Magnetic moments of RbMnTa2O7 (Pmc21)

The starting structure is that of CsBiNb2O7 (Pmc21), with Bi replaced by Mn, Nb replaced by Ta, and Cs replaced by Rb.

Method
VASP relaxed the atoms and the lattice in PBE+U, with PBE PAW potentials (O, Mn_pv, Rb_sv, Ta_pv), a 520 eV cutoff, Gaussian smearing of 0.05 eV, U = 3.9 eV on Mn d and 2×5×4 k-points along the computed cell's own vectors. r2SCAN was run once at that geometry, with no U, from the same starting spins. The spins are collinear and spin–orbit coupling is left out, so no moment has an orbital part. An atom's moment is the part within a sphere round it, so the atoms' moments needn't add up to the cell's. In a test, such moments on V to Ni lay typically 0.2 to 0.4 μB from measured ordered moments. In a test, a search of spin orders like the one below ended with antiparallel spins for three in four known antiferromagnets, and with parallel ones for seven in eight ferromagnets.

Computing times, on virtual CPUs of a shared server
Method | k-points | Work | Runs | Total CPU time
PBE+U (VASP) | 2×5×4 | 1 cell of 22 atoms, relaxed | 4 | 1.8 h
r2SCAN (VASP) | 2×5×4 | 1 cell of 22 atoms, fixed geometry | 1 | 49 min
A total includes any relaxation, mostly from another method's geometry, and further runs for band edges, spin states, other properties or references, whose cells and meshes can differ.

A machine-learned potential finds that the relaxed structure, once disturbed, distorts and gains about 23 meV per atom or more. The PBE+U formation energy is against the pure elements, each relaxed by the same method but with no U on Mn. It includes the fitted corrections of Wang et al. (2021) that the Materials Project uses: −0.687 eV for each O and −1.668 eV for each Mn. In a test on known compounds, such values lay typically 0.05 eV per atom from measured enthalpies, and over 0.18 in one case of ten. It doesn't show whether the crystal is stable against other compounds.

Results
Net spin moment of the 22-atom cell: PBE+U gives 8.00 μB, r2SCAN gives 8.00 μB
Formation energy: PBE+U gives −2.822 eV/atom
Volume: PBE+U gives 13.96 Å³ per atom

In PBE+U the state given has parallel spins, and a gap at the computed k-points. Its spins started with sizes of 5 μB on Mn. The crystal was first relaxed from a start with parallel spins, and one other pattern of signs was then tried at that geometry. The first state is the one given. The other had antiparallel spins that cancel, and lay 74 meV per atom of Mn above it. An order that wasn't tried may lie lower. The relaxation kept the symmetry of the atoms and their starting spins. Any distortions of under 0.02 Å were then averaged out.

Structure
The crystal is orthorhombic, Pmc21 (No. 26), with a = 11.215 Å, b = 5.115 Å, c = 5.352 Å. These and the sites are of the conventional cell, and the computed one has 22 atoms.

Element | Site | Position | Spin moment in PBE+U (μB) | Spin moment in r2SCAN (μB)
O | 4c | 0.2043, 0.4177, 0.0924 | 0.01 | 0.02
O | 4c | 0.1200, 0.0545, 0.4701 | −0.01 | 0.02
O | 4c | 0.3547, 0.1685, 0.7282 | 0.00 | 0.00
O | 2a | 0, 0.5983, 0.3389 | −0.18 | −0.12
Mn | 2a | 0, 0.2517, 0.1913 | 4.08 | 3.91
Rb | 2b | 1/2, 0.2684, 0.2259 | 0.00 | 0.00
Ta | 4c | 0.2001, 0.2484, 0.7597 | 0.01 | 0.01